Relaxed structures: Au4InSb

Hydrostatic pressure was applied to Au4InSb. The atoms and the lattice relaxed at each pressure.

Au4InSb (F-43m), unstable to distortion according to a learned potential, relaxed in SCAN (VASP):
{"group": "F-43m", "cell": {"a": 7.84}, "sites": [["Au", "16e", 0.125, 0.125, 0.625], ["In", "4a", 0, 0, 0], ["Sb", "4c", 0.25, 0.25, 0.25]]}

Au4InSb (F-43m), unstable to distortion according to a learned potential, relaxed in RPBE (SIESTA):
{"group": "F-43m", "cell": {"a": 8.076}, "sites": [["Au", "16e", 0.125, 0.125, 0.625], ["In", "4a", 0, 0, 0], ["Sb", "4c", 0.25, 0.25, 0.25]]}

Au4InSb (F-43m), at 2 GPa, relaxed in PBEsol (GPAW):
{"group": "F-43m", "cell": {"a": 7.809}, "sites": [["Au", "16e", 0.125, 0.125, 0.625], ["In", "4a", 0, 0, 0], ["Sb", "4c", 0.25, 0.25, 0.25]]}

Au4InSb (F-43m), at 2 GPa, relaxed in SCAN (VASP):
{"group": "F-43m", "cell": {"a": 7.797}, "sites": [["Au", "16e", 0.125, 0.125, 0.625], ["In", "4a", 0, 0, 0], ["Sb", "4c", 0.25, 0.25, 0.25]]}

Au4InSb (F-43m), at 2 GPa, relaxed in RPBE (SIESTA):
{"group": "F-43m", "cell": {"a": 8.01}, "sites": [["Au", "16e", 0.125, 0.125, 0.625], ["In", "4a", 0, 0, 0], ["Sb", "4c", 0.25, 0.25, 0.25]]}

Au4InSb (F-43m), at 4 GPa, relaxed in PBEsol (GPAW):
{"group": "F-43m", "cell": {"a": 7.771}, "sites": [["Au", "16e", 0.125, 0.125, 0.625], ["In", "4a", 0, 0, 0], ["Sb", "4c", 0.25, 0.25, 0.25]]}

Au4InSb (F-43m), at 4 GPa, relaxed in SCAN (VASP):
{"group": "F-43m", "cell": {"a": 7.758}, "sites": [["Au", "16e", 0.125, 0.125, 0.625], ["In", "4a", 0, 0, 0], ["Sb", "4c", 0.25, 0.25, 0.25]]}

Au4InSb (F-43m), at 4 GPa, relaxed in RPBE (SIESTA):
{"group": "F-43m", "cell": {"a": 7.957}, "sites": [["Au", "16e", 0.125, 0.125, 0.625], ["In", "4a", 0, 0, 0], ["Sb", "4c", 0.25, 0.25, 0.25]]}

Au4InSb (F-43m), at 6 GPa, relaxed in PBEsol (GPAW):
{"group": "F-43m", "cell": {"a": 7.736}, "sites": [["Au", "16e", 0.125, 0.125, 0.625], ["In", "4a", 0, 0, 0], ["Sb", "4c", 0.25, 0.25, 0.25]]}

Au4InSb (F-43m), at 6 GPa, relaxed in SCAN (VASP):
{"group": "F-43m", "cell": {"a": 7.721}, "sites": [["Au", "16e", 0.125, 0.125, 0.625], ["In", "4a", 0, 0, 0], ["Sb", "4c", 0.25, 0.25, 0.25]]}

Au4InSb (F-43m), at 6 GPa, relaxed in RPBE (SIESTA):
{"group": "F-43m", "cell": {"a": 7.909}, "sites": [["Au", "16e", 0.125, 0.125, 0.625], ["In", "4a", 0, 0, 0], ["Sb", "4c", 0.25, 0.25, 0.25]]}

Au4InSb (F-43m), at 8 GPa, relaxed in PBEsol (GPAW):
{"group": "F-43m", "cell": {"a": 7.704}, "sites": [["Au", "16e", 0.125, 0.125, 0.625], ["In", "4a", 0, 0, 0], ["Sb", "4c", 0.25, 0.25, 0.25]]}

Au4InSb (F-43m), at 8 GPa, relaxed in PBE (ABINIT):
{"group": "F-43m", "cell": {"a": 7.795}, "sites": [["Au", "16e", 0.125, 0.125, 0.625], ["In", "4a", 0, 0, 0], ["Sb", "4c", 0.25, 0.25, 0.25]]}

Au4InSb (F-43m), at 8 GPa, relaxed in SCAN (VASP):
{"group": "F-43m", "cell": {"a": 7.687}, "sites": [["Au", "16e", 0.125, 0.125, 0.625], ["In", "4a", 0, 0, 0], ["Sb", "4c", 0.25, 0.25, 0.25]]}

Au4InSb (F-43m), at 8 GPa, relaxed in RPBE (SIESTA):
{"group": "F-43m", "cell": {"a": 7.866}, "sites": [["Au", "16e", 0.125, 0.125, 0.625], ["In", "4a", 0, 0, 0], ["Sb", "4c", 0.25, 0.25, 0.25]]}
